Magnetic moments of Zr2CoSn4 (Cmcm)

The starting structure is that of Zr2CuGe4 (Cmcm), with Cu replaced by Co, and Ge replaced by Sn.

Method
VASP relaxed the atoms and the lattice in PBE, with PBE PAW potentials (Co, Zr_sv, Sn_d), a 520 eV cutoff, Gaussian smearing of 0.1 eV and 6×6×6 k-points along the computed cell's own vectors. The spins are collinear and spin–orbit coupling is left out, so no moment has an orbital part. An atom's moment is the part within a sphere round it, so the atoms' moments needn't add up to the cell's. In a test, such moments on V to Ni lay typically 0.2 to 0.4 μB from measured ordered moments. In a test, a search of spin orders like the one below ended with antiparallel spins for three in four known antiferromagnets, and with parallel ones for seven in eight ferromagnets.

Computing times, on virtual CPUs of a shared server
Method | k-points | Work | Runs | Total CPU time
PBE (VASP) | 6×6×6 | 1 cell of 14 atoms, relaxed | 5 | 9.7 h
A total includes any relaxation, mostly from another method's geometry, and further runs for band edges, spin states, other properties or references, whose cells and meshes can differ.

The PBE formation energy is against the pure elements, each relaxed by the same method, and has no fitted corrections. In a test on known compounds, such values lay typically 0.05 eV per atom from measured enthalpies, and over 0.18 in one case of ten. It doesn't show whether the crystal is stable against other compounds.

Results
Net spin moment of the 14-atom cell: PBE gives 1.30 μB
Formation energy: PBE gives −0.358 eV/atom
Volume: PBE gives 21.36 Å³ per atom

In PBE the state given has parallel spins, and no gap or one of under 0.1 eV. Its spins started with sizes of 2.5 μB on Co. The crystal was first relaxed from a start with parallel spins, and two other patterns of signs were then tried at that geometry. The first state is the one given. The nearest other had antiparallel spins that cancel, and lay within 1 meV per atom of Co of it, above or below. So small a difference leaves the true order open. The relaxation kept the symmetry of the atoms and their starting spins. Any distortions of under 0.02 Å were then averaged out.

Structure
The crystal is orthorhombic (Cmcm). Its 14-atom cell in JSON:
{"lattice_angstrom": [[0.0, 0.0, -4.23], [-4.2275, 0.0, 0.0], [-2.1137, 16.7233, 0.0]], "species": ["Co", "Co", "Zr", "Zr", "Zr", "Zr", "Sn", "Sn", "Sn", "Sn", "Sn", "Sn", "Sn", "Sn"], "fractional": [[0.75, 0.25, 0.5001], [0.25, 0.75, 0.4999], [0.25, 0.3091, 0.3818], [0.75, 0.6909, 0.6182], [0.25, 0.0473, 0.9054], [0.75, 0.9527, 0.0946], [0.25, 0.8821, 0.2357], [0.75, 0.1179, 0.7643], [0.25, 0.2065, 0.5871], [0.75, 0.7935, 0.4129], [0.75, 0.5319, 0.9361], [0.25, 0.4681, 0.0639], [0.75, 0.3816, 0.2369], [0.25, 0.6184, 0.7631]]}

Spin moments in μB, in the same order of atoms:
PBE: 0.72 0.72 −0.01 −0.01 −0.01 −0.01 0.00 0.00 −0.01 −0.01 0.00 0.00 0.00 0.00